Relaxed structures: Ti2V2Si3Ge

In Ti2V2Si3Ge, every Ti atom was replaced by Hf or Ta. Each began in the structure of Ti2V2Si3Ge, and the atoms and the lattice relaxed within its symmetry.

Ti2V2Si3Ge (Pm), relaxed in r2SCAN (VASP):
{"group": "Pm", "cell": {"a": 4.906, "b": 3.591, "c": 6.873, "beta": 110.07}, "sites": [["Ge", "1a", 0.3846, 0, 0.7902], ["Si", "1a", 0.3611, 0, 0.2939], ["Si", "1b", 0.0143, 0.5, 0.7102], ["Si", "1b", 0.0341, 0.5, 0.2055], ["Ti", "1a", 0.905, 0, 0.4264], ["Ti", "1b", 0.4901, 0.5, 0.0781], ["V", "1a", 0.9323, 0, 0.9381], ["V", "1b", 0.4725, 0.5, 0.5578]]}

Ti2V2Si3Ge (Pm), relaxed in PBE (Quantum ESPRESSO):
{"group": "Pm", "cell": {"a": 4.932, "b": 3.609, "c": 6.899, "beta": 110.04}, "sites": [["Ge", "1a", 0.3855, 0, 0.7903], ["Si", "1a", 0.362, 0, 0.294], ["Si", "1b", 0.013, 0.5, 0.7099], ["Si", "1b", 0.0329, 0.5, 0.2054], ["Ti", "1a", 0.9049, 0, 0.4263], ["Ti", "1b", 0.4902, 0.5, 0.0785], ["V", "1a", 0.9323, 0, 0.9381], ["V", "1b", 0.4731, 0.5, 0.5576]]}

Ti2V2Si3Ge (Pm), relaxed in PBEsol (SIESTA):
{"group": "Pm", "cell": {"a": 4.897, "b": 3.599, "c": 6.807, "beta": 109.89}, "sites": [["Ge", "1a", 0.3845, 0, 0.7904], ["Si", "1a", 0.3617, 0, 0.2938], ["Si", "1b", 0.0137, 0.5, 0.7098], ["Si", "1b", 0.0333, 0.5, 0.2056], ["Ti", "1a", 0.9041, 0, 0.4264], ["Ti", "1b", 0.4913, 0.5, 0.0783], ["V", "1a", 0.931, 0, 0.9374], ["V", "1b", 0.4743, 0.5, 0.5583]]}

Hf2V2Si3Ge (Pm), relaxed in r2SCAN (VASP):
{"group": "Pm", "cell": {"a": 5.044, "b": 3.637, "c": 7.107, "beta": 109.38}, "sites": [["Ge", "1a", 0.388, 0, 0.7794], ["Hf", "1a", 0.9006, 0, 0.4302], ["Hf", "1b", 0.4955, 0.5, 0.0738], ["Si", "1a", 0.3536, 0, 0.296], ["Si", "1b", 0.0093, 0.5, 0.7215], ["Si", "1b", 0.0423, 0.5, 0.2032], ["V", "1a", 0.9366, 0, 0.9437], ["V", "1b", 0.4681, 0.5, 0.5523]]}

Hf2V2Si3Ge (Pm), relaxed in PBE (Quantum ESPRESSO):
{"group": "Pm", "cell": {"a": 5.083, "b": 3.66, "c": 7.15, "beta": 109.5}, "sites": [["Ge", "1a", 0.3902, 0, 0.7785], ["Hf", "1a", 0.9009, 0, 0.4305], ["Hf", "1b", 0.495, 0.5, 0.0738], ["Si", "1a", 0.3541, 0, 0.2964], ["Si", "1b", 0.0068, 0.5, 0.7222], ["Si", "1b", 0.0414, 0.5, 0.2029], ["V", "1a", 0.936, 0, 0.9435], ["V", "1b", 0.4696, 0.5, 0.5522]]}

Hf2V2Si3Ge (Pm), relaxed in PBEsol (SIESTA):
{"group": "Pm", "cell": {"a": 5.035, "b": 3.649, "c": 7.048, "beta": 109.38}, "sites": [["Ge", "1a", 0.3892, 0, 0.7795], ["Hf", "1a", 0.9004, 0, 0.4302], ["Hf", "1b", 0.4957, 0.5, 0.074], ["Si", "1a", 0.3545, 0, 0.296], ["Si", "1b", 0.0078, 0.5, 0.7212], ["Si", "1b", 0.0411, 0.5, 0.2032], ["V", "1a", 0.935, 0, 0.9426], ["V", "1b", 0.4703, 0.5, 0.5532]]}

Hf2V2Si3Ge (Pm), held on the lattice of Ti2V2Si3Ge, relaxed in r2SCAN (VASP):
{"group": "Pm", "cell": {"a": 4.906, "b": 3.592, "c": 6.873, "beta": 110.07}, "sites": [["Ge", "1a", 0.3857, 0, 0.7792], ["Hf", "1a", 0.9006, 0, 0.4293], ["Hf", "1b", 0.4956, 0.5, 0.0743], ["Si", "1a", 0.3521, 0, 0.2959], ["Si", "1b", 0.012, 0.5, 0.7218], ["Si", "1b", 0.0436, 0.5, 0.2032], ["V", "1a", 0.931, 0, 0.9401], ["V", "1b", 0.4734, 0.5, 0.5561]]}

Hf2V2Si3Ge (Pm), held on the lattice of Ti2V2Si3Ge, relaxed in PBE (Quantum ESPRESSO):
{"group": "Pm", "cell": {"a": 4.932, "b": 3.609, "c": 6.899, "beta": 110.04}, "sites": [["Ge", "1a", 0.3873, 0, 0.7783], ["Hf", "1a", 0.9006, 0, 0.4297], ["Hf", "1b", 0.4955, 0.5, 0.0741], ["Si", "1a", 0.3524, 0, 0.2962], ["Si", "1b", 0.01, 0.5, 0.7226], ["Si", "1b", 0.0431, 0.5, 0.203], ["V", "1a", 0.9307, 0, 0.9404], ["V", "1b", 0.4743, 0.5, 0.5557]]}

Hf2V2Si3Ge (Pm), held on the lattice of Ti2V2Si3Ge, relaxed in PBEsol (SIESTA):
{"group": "Pm", "cell": {"a": 4.897, "b": 3.599, "c": 6.807, "beta": 109.9}, "sites": [["Ge", "1a", 0.3861, 0, 0.7792], ["Hf", "1a", 0.8999, 0, 0.4293], ["Hf", "1b", 0.4964, 0.5, 0.0745], ["Si", "1a", 0.3528, 0, 0.2962], ["Si", "1b", 0.0113, 0.5, 0.7216], ["Si", "1b", 0.0428, 0.5, 0.203], ["V", "1a", 0.9297, 0, 0.9393], ["V", "1b", 0.4752, 0.5, 0.557]]}
